Relaxed structures: CaRhBi2

In CaRhBi2, one Bi atom in 16 (8-fold site) was replaced by Mg, Cd or Pb. All runs used one cell of 32 atoms, in which the atoms and the lattice relaxed.

CaRhBi2 (P4/nmm), relaxed in r2SCAN:
{"group": "P4/nmm", "origin": 2, "cell": {"a": 4.558, "c": 9.95}, "sites": [["Bi", "2b", 0.25, 0.75, 0.5], ["Bi", "2c", 0.25, 0.25, 0.8511], ["Ca", "2c", 0.25, 0.25, 0.2381], ["Rh", "2a", 0.25, 0.75, 0]]}

CaRhBi2 (P4/nmm), relaxed in PBEsol:
{"group": "P4/nmm", "origin": 2, "cell": {"a": 4.516, "c": 9.701}, "sites": [["Bi", "2b", 0.25, 0.75, 0.5], ["Bi", "2c", 0.25, 0.25, 0.8432], ["Ca", "2c", 0.25, 0.25, 0.2334], ["Rh", "2a", 0.25, 0.75, 0]]}

CaRhBi2 (P4/nmm), relaxed in HSE06:
{"group": "P4/nmm", "origin": 2, "cell": {"a": 4.541, "c": 9.887}, "sites": [["Bi", "2b", 0.25, 0.75, 0.5], ["Bi", "2c", 0.25, 0.25, 0.8504], ["Ca", "2c", 0.25, 0.25, 0.2378], ["Rh", "2a", 0.25, 0.75, 0]]}

CaRhBi2 (P4/nmm), relaxed in HISS:
{"group": "P4/nmm", "origin": 2, "cell": {"a": 4.528, "c": 9.916}, "sites": [["Bi", "2b", 0.25, 0.75, 0.5], ["Bi", "2c", 0.25, 0.25, 0.8526], ["Ca", "2c", 0.25, 0.25, 0.2395], ["Rh", "2a", 0.25, 0.75, 0]]}

Mg substituting for Bi (8-fold site) in CaRhBi2 (P4/nmm), 1 in 16, relaxed in r2SCAN:
{"group": "I-4m2", "cell": {"a": 9.078, "c": 19.844}, "sites": [["Bi", "2b", 0, 0, 0.5], ["Bi", "4f", 0, 0.5, 0.0006], ["Bi", "8g", 0.2402, 0.2402, 0], ["Bi", "8i", 0, 0.2449, 0.3241], ["Bi", "8i", 0, 0.2492, 0.8274], ["Ca", "8i", 0, 0.2517, 0.6281], ["Ca", "8i", 0, 0.261, 0.1334], ["Mg", "2a", 0, 0, 0], ["Rh", "2c", 0, 0.5, 0.25], ["Rh", "2d", 0, 0.5, 0.75], ["Rh", "4e", 0, 0, 0.2474], ["Rh", "8h", 0.2481, 0.2519, 0.75]]}

Mg substituting for Bi (8-fold site) in CaRhBi2 (P4/nmm), 1 in 16, relaxed in PBEsol:
{"group": "I-4m2", "cell": {"a": 9.005, "c": 19.324}, "sites": [["Bi", "2b", 0, 0, 0.5], ["Bi", "4f", 0, 0.5, 0.0005], ["Bi", "8g", 0.2424, 0.2424, 0], ["Bi", "8i", 0, 0.2459, 0.3283], ["Bi", "8i", 0, 0.2488, 0.8311], ["Ca", "8i", 0, 0.2514, 0.6314], ["Ca", "8i", 0, 0.2583, 0.1355], ["Mg", "2a", 0, 0, 0], ["Rh", "2c", 0, 0.5, 0.25], ["Rh", "2d", 0, 0.5, 0.75], ["Rh", "4e", 0, 0, 0.2481], ["Rh", "8h", 0.2485, 0.2515, 0.75]]}

Mg substituting for Bi (8-fold site) in CaRhBi2 (P4/nmm), 1 in 16, relaxed in HSE06:
{"group": "I-4m2", "cell": {"a": 9.057, "c": 19.691}, "sites": [["Bi", "2b", 0, 0, 0.5], ["Bi", "4f", 0, 0.5, 0.0004], ["Bi", "8g", 0.2416, 0.2416, 0], ["Bi", "8i", 0, 0.2443, 0.3241], ["Bi", "8i", 0, 0.2484, 0.8282], ["Ca", "8i", 0, 0.252, 0.6292], ["Ca", "8i", 0, 0.2607, 0.1336], ["Mg", "2a", 0, 0, 0], ["Rh", "2c", 0, 0.5, 0.25], ["Rh", "2d", 0, 0.5, 0.75], ["Rh", "4e", 0, 0, 0.2472], ["Rh", "8h", 0.2475, 0.2525, 0.75]]}

Mg substituting for Bi (8-fold site) in CaRhBi2 (P4/nmm), 1 in 16, relaxed in HISS:
{"group": "I-4m2", "cell": {"a": 9.033, "c": 19.747}, "sites": [["Bi", "2b", 0, 0, 0.5], ["Bi", "4f", 0, 0.5, 0.0003], ["Bi", "8g", 0.2414, 0.2414, 0], ["Bi", "8i", 0, 0.2428, 0.3234], ["Bi", "8i", 0, 0.2467, 0.8269], ["Ca", "8i", 0, 0.2535, 0.6286], ["Ca", "8i", 0, 0.2624, 0.1329], ["Mg", "2a", 0, 0, 0], ["Rh", "2c", 0, 0.5, 0.25], ["Rh", "2d", 0, 0.5, 0.75], ["Rh", "4e", 0, 0, 0.2472], ["Rh", "8h", 0.2484, 0.2516, 0.75]]}

Cd substituting for Bi (8-fold site) in CaRhBi2 (P4/nmm), 1 in 16, relaxed in r2SCAN:
{"group": "I-4m2", "cell": {"a": 9.089, "c": 19.793}, "sites": [["Bi", "2b", 0, 0, 0.5], ["Bi", "4f", 0, 0.5, 0.0006], ["Bi", "8g", 0.2429, 0.2429, 0], ["Bi", "8i", 0, 0.246, 0.3245], ["Bi", "8i", 0, 0.2497, 0.827], ["Ca", "8i", 0, 0.2512, 0.6284], ["Ca", "8i", 0, 0.2578, 0.1321], ["Cd", "2a", 0, 0, 0], ["Rh", "2c", 0, 0.5, 0.25], ["Rh", "2d", 0, 0.5, 0.75], ["Rh", "4e", 0, 0, 0.2477], ["Rh", "8h", 0.2488, 0.2512, 0.75]]}

Cd substituting for Bi (8-fold site) in CaRhBi2 (P4/nmm), 1 in 16, relaxed in PBEsol:
{"group": "I-4m2", "cell": {"a": 9.009, "c": 19.295}, "sites": [["Bi", "2b", 0, 0, 0.5], ["Bi", "4f", 0, 0.5, 0.0004], ["Bi", "8g", 0.2439, 0.2439, 0], ["Bi", "8i", 0, 0.2472, 0.3287], ["Bi", "8i", 0, 0.2494, 0.8305], ["Ca", "8i", 0, 0.2509, 0.6316], ["Ca", "8i", 0, 0.2551, 0.1342], ["Cd", "2a", 0, 0, 0], ["Rh", "2c", 0, 0.5, 0.25], ["Rh", "2d", 0, 0.5, 0.75], ["Rh", "4e", 0, 0, 0.2486], ["Rh", "8h", 0.2492, 0.2508, 0.75]]}

Cd substituting for Bi (8-fold site) in CaRhBi2 (P4/nmm), 1 in 16, relaxed in HSE06:
{"group": "I-4m2", "cell": {"a": 9.067, "c": 19.657}, "sites": [["Bi", "2b", 0, 0, 0.5], ["Bi", "4f", 0, 0.5, 0.0004], ["Bi", "8g", 0.2438, 0.2438, 0], ["Bi", "8i", 0, 0.2452, 0.3246], ["Bi", "8i", 0, 0.2488, 0.8275], ["Ca", "8i", 0, 0.2517, 0.6294], ["Ca", "8i", 0, 0.2581, 0.1325], ["Cd", "2a", 0, 0, 0], ["Rh", "2c", 0, 0.5, 0.25], ["Rh", "2d", 0, 0.5, 0.75], ["Rh", "4e", 0, 0, 0.2477], ["Rh", "8h", 0.2485, 0.2515, 0.75]]}

Cd substituting for Bi (8-fold site) in CaRhBi2 (P4/nmm), 1 in 16, relaxed in HISS:
{"group": "I-4m2", "cell": {"a": 9.041, "c": 19.716}, "sites": [["Bi", "2b", 0, 0, 0.5], ["Bi", "4f", 0, 0.5, 0.0004], ["Bi", "8g", 0.2434, 0.2434, 0], ["Bi", "8i", 0, 0.2437, 0.3238], ["Bi", "8i", 0, 0.2472, 0.8263], ["Ca", "8i", 0, 0.253, 0.6287], ["Ca", "8i", 0, 0.2597, 0.1319], ["Cd", "2a", 0, 0, 0], ["Rh", "2c", 0, 0.5, 0.25], ["Rh", "2d", 0, 0.5, 0.75], ["Rh", "4e", 0, 0, 0.2477], ["Rh", "8h", 0.2491, 0.2509, 0.75]]}

Pb substituting for Bi (8-fold site) in CaRhBi2 (P4/nmm), 1 in 16, relaxed in r2SCAN:
{"group": "I-4m2", "cell": {"a": 9.114, "c": 19.823}, "sites": [["Bi", "2b", 0, 0, 0.5], ["Bi", "4f", 0, 0.5, 0.5004], ["Bi", "8g", 0.2491, 0.2491, 0], ["Bi", "8i", 0, 0.2487, 0.8261], ["Bi", "8i", 0, 0.2492, 0.3244], ["Ca", "8i", 0, 0.2502, 0.6306], ["Ca", "8i", 0, 0.2536, 0.1316], ["Pb", "2a", 0, 0, 0], ["Rh", "2c", 0, 0.5, 0.25], ["Rh", "2d", 0, 0.5, 0.75], ["Rh", "4e", 0, 0, 0.2499], ["Rh", "8h", 0.2483, 0.2517, 0.75]]}

Pb substituting for Bi (8-fold site) in CaRhBi2 (P4/nmm), 1 in 16, relaxed in PBEsol:
{"group": "I-4m2", "cell": {"a": 9.036, "c": 19.332}, "sites": [["Bi", "2b", 0, 0, 0.5], ["Bi", "4f", 0, 0.5, 0.5002], ["Bi", "8g", 0.2491, 0.2491, 0], ["Bi", "8i", 0, 0.2487, 0.8298], ["Bi", "8i", 0, 0.2493, 0.3283], ["Ca", "8i", 0, 0.25, 0.6332], ["Ca", "8i", 0, 0.2528, 0.1341], ["Pb", "2a", 0, 0, 0], ["Rh", "2c", 0, 0.5, 0.25], ["Rh", "2d", 0, 0.5, 0.75], ["Rh", "4e", 0, 0, 0.2499], ["Rh", "8h", 0.2485, 0.2515, 0.75]]}

Pb substituting for Bi (8-fold site) in CaRhBi2 (P4/nmm), 1 in 16, relaxed in HSE06:
{"group": "I-4m2", "cell": {"a": 9.087, "c": 19.685}, "sites": [["Bi", "2b", 0, 0, 0.5], ["Bi", "4f", 0, 0.5, 0.5002], ["Bi", "8g", 0.2495, 0.2495, 0], ["Bi", "8i", 0, 0.2485, 0.8275], ["Bi", "8i", 0, 0.2489, 0.3238], ["Ca", "8i", 0, 0.2498, 0.6312], ["Ca", "8i", 0, 0.2542, 0.1323], ["Pb", "2a", 0, 0, 0], ["Rh", "2c", 0, 0.5, 0.25], ["Rh", "2d", 0, 0.5, 0.75], ["Rh", "4e", 0, 0, 0.2496], ["Rh", "8h", 0.2458, 0.2542, 0.75]]}

Pb substituting for Bi (8-fold site) in CaRhBi2 (P4/nmm), 1 in 16, relaxed in HISS:
{"group": "I-4m2", "cell": {"a": 9.062, "c": 19.76}, "sites": [["Bi", "2b", 0, 0, 0.5], ["Bi", "4f", 0, 0.5, 0.5004], ["Bi", "8g", 0.2496, 0.2496, 0], ["Bi", "8i", 0, 0.2501, 0.8276], ["Bi", "8i", 0, 0.2504, 0.3214], ["Ca", "8i", 0, 0.2477, 0.6307], ["Ca", "8i", 0, 0.2538, 0.1317], ["Pb", "2a", 0, 0, 0], ["Rh", "2c", 0, 0.5, 0.25], ["Rh", "2d", 0, 0.5, 0.75], ["Rh", "4e", 0, 0, 0.2489], ["Rh", "8h", 0.2427, 0.2573, 0.75]]}
